Relaxed structures: Na4FeO4

The amount of Mg in Na4FeO4 was varied, by putting it in place of one Na atom (site 3 of 4) in cells of 36 and 18 atoms. In each cell the atoms and the lattice relaxed.

Na4FeO4 (P-1), spin-polarized, relaxed in r2SCAN (VASP):
{"group": "P-1", "cell": {"a": 5.707, "b": 5.72, "c": 8.108, "alpha": 72.32, "beta": 88.16, "gamma": 69.6}, "sites": [["Fe", "2i", 0.2793, 0.4094, 0.748], ["Na", "2i", 0.2091, 0.5964, 0.3654], ["Na", "2i", 0.2269, 0.2538, 0.1644], ["Na", "2i", 0.2635, 0.8007, 0.9824], ["Na", "2i", 0.2767, 0.9525, 0.5661], ["O", "2i", 0.0299, 0.6891, 0.6142], ["O", "2i", 0.0958, 0.2467, 0.8911], ["O", "2i", 0.4739, 0.5691, 0.7985], ["O", "2i", 0.4937, 0.8379, 0.3251]]}

Na4FeO4 (P-1), spin-polarized, relaxed in PBEsol (VASP):
{"group": "P-1", "cell": {"a": 5.732, "b": 5.739, "c": 8.13, "alpha": 72.34, "beta": 88.1, "gamma": 69.66}, "sites": [["Fe", "2i", 0.2787, 0.4092, 0.7484], ["Na", "2i", 0.2094, 0.5967, 0.3664], ["Na", "2i", 0.225, 0.2552, 0.1619], ["Na", "2i", 0.2663, 0.8004, 0.9821], ["Na", "2i", 0.2766, 0.9532, 0.5681], ["O", "2i", 0.031, 0.6889, 0.616], ["O", "2i", 0.0949, 0.2467, 0.889], ["O", "2i", 0.4736, 0.568, 0.7978], ["O", "2i", 0.4947, 0.8397, 0.3214]]}

Mg substituting for Na (site 3 of 4) in Na4FeO4 (P-1), 6.25% Mg, spin-polarized, relaxed in r2SCAN (VASP):
36
Lattice="-3.705 5.2238 0.0629 -1.8086 -2.7262 7.7246 7.7568 5.2863 0.0418" pbc="T T T"
Na 1.004 6.351 0.191
Na 6.668 6.457 0.301
O 1.013 4.193 0.888
O 2.992 9.453 0.961
Na 1.88 1.701 1.306
Na 3.873 7.041 1.296
O 3.943 2.663 1.686
O -1.84 2.909 1.675
Fe 5.364 3.73 1.987
Fe -0.309 3.768 2.021
O 4.6 5.24 2.52
O -0.86 5.335 2.781
Na 2.508 3.981 2.891
O 0.505 2.504 2.956
Na -3.286 4.03 2.977
O 2.477 7.746 3.106
Na -1.444 1.365 3.391
Mg 0.645 6.637 3.465
Na 1.588 1.202 4.434
Na 3.656 6.393 4.476
O 1.621 5.255 4.577
O -0.362 -0.054 4.789
O 3.416 2.556 4.774
Na -0.25 3.766 4.925
Na 5.48 3.764 4.992
O -2.376 2.573 5.197
Fe 2.588 4.02 5.716
Fe -3.146 4.033 5.894
O -1.703 5.015 6.293
O 4.051 5 6.32
Na 0.412 6.057 6.443
Na -1.675 0.797 6.51
O -0.761 -1.729 6.932
O 1.273 3.574 6.967
Na -4.481 1.341 7.603
Na 1.313 1.443 7.685

Mg substituting for Na (site 3 of 4) in Na4FeO4 (P-1), 6.25% Mg, spin-polarized, relaxed in PBEsol (VASP):
36
Lattice="-3.7238 5.2412 0.0584 -1.809 -2.7361 7.7521 7.7863 5.2969 0.0453" pbc="T T T"
Na 0.999 6.368 0.181
Na 6.673 6.461 0.321
O 1.025 4.211 0.903
O 3.003 9.467 0.973
Na 1.888 1.69 1.298
Na 3.863 7.067 1.279
O 3.963 2.671 1.704
O -1.846 2.934 1.687
Fe 5.389 3.734 1.997
Fe -0.305 3.777 2.021
O 4.627 5.256 2.483
O -0.842 5.349 2.776
O 0.501 2.497 2.943
Na 2.515 4.002 2.905
Na -3.299 4.035 3.002
O 2.481 7.765 3.113
Na -1.457 1.365 3.403
Mg 0.651 6.66 3.469
Na 1.59 1.22 4.461
Na 3.67 6.412 4.505
O 1.636 5.275 4.601
O -0.357 -0.056 4.819
O 3.428 2.566 4.794
Na -0.257 3.787 4.918
Na 5.502 3.758 5.023
O -2.389 2.577 5.241
Fe 2.598 4.027 5.736
Fe -3.161 4.044 5.914
O -1.715 5.024 6.307
O 4.062 4.998 6.349
Na -1.665 0.79 6.55
Na 0.42 6.076 6.466
O -0.763 -1.739 6.942
O 1.279 3.579 6.971
Na -4.488 1.346 7.63
Na 1.343 1.443 7.717

Mg substituting for Na (site 3 of 4) in Na4FeO4 (P-1), 12.5% Mg, spin-polarized, relaxed in r2SCAN (VASP):
18
Lattice="5.7586 0.0559 -0.0213 2.0606 5.1562 0.1064 0.2136 2.5606 7.8599" pbc="T T T"
Na 4.746 1.196 0.242
O 6.769 4.144 0.938
Na 1.876 1.733 1.294
O 3.927 2.82 1.772
Fe 5.439 3.754 2.058
O 4.949 5.335 2.795
O 6.164 2.43 3.015
Na 2.466 3.958 3.011
Mg 4.344 1.472 3.452
Na 3.673 6.324 4.585
O 1.61 5.195 4.694
O 3.406 2.588 4.826
Na 5.498 3.803 5.042
Fe 2.598 4.003 5.849
O 4.063 4.991 6.44
Na 6.159 6.046 6.566
O 1.296 3.575 7.116
Na 3.312 6.588 7.81

Mg substituting for Na (site 3 of 4) in Na4FeO4 (P-1), 12.5% Mg, spin-polarized, relaxed in PBEsol (VASP):
18
Lattice="5.786 0.0619 -0.0135 2.0758 5.1636 0.1104 0.228 2.5645 7.8965" pbc="T T T"
Na 4.77 1.203 0.256
O 6.804 4.151 0.955
Na 1.898 1.714 1.296
O 3.947 2.844 1.795
Fe 5.475 3.757 2.069
O 5.014 5.342 2.816
O 6.194 2.415 3.013
Na 2.473 3.972 3.039
Mg 4.375 1.483 3.473
Na 3.7 6.347 4.625
O 1.634 5.21 4.739
O 3.425 2.601 4.856
Na 5.529 3.826 5.046
Fe 2.62 4.01 5.885
O 4.089 4.987 6.477
Na 6.2 6.073 6.613
O 1.322 3.581 7.144
Na 3.341 6.595 7.844
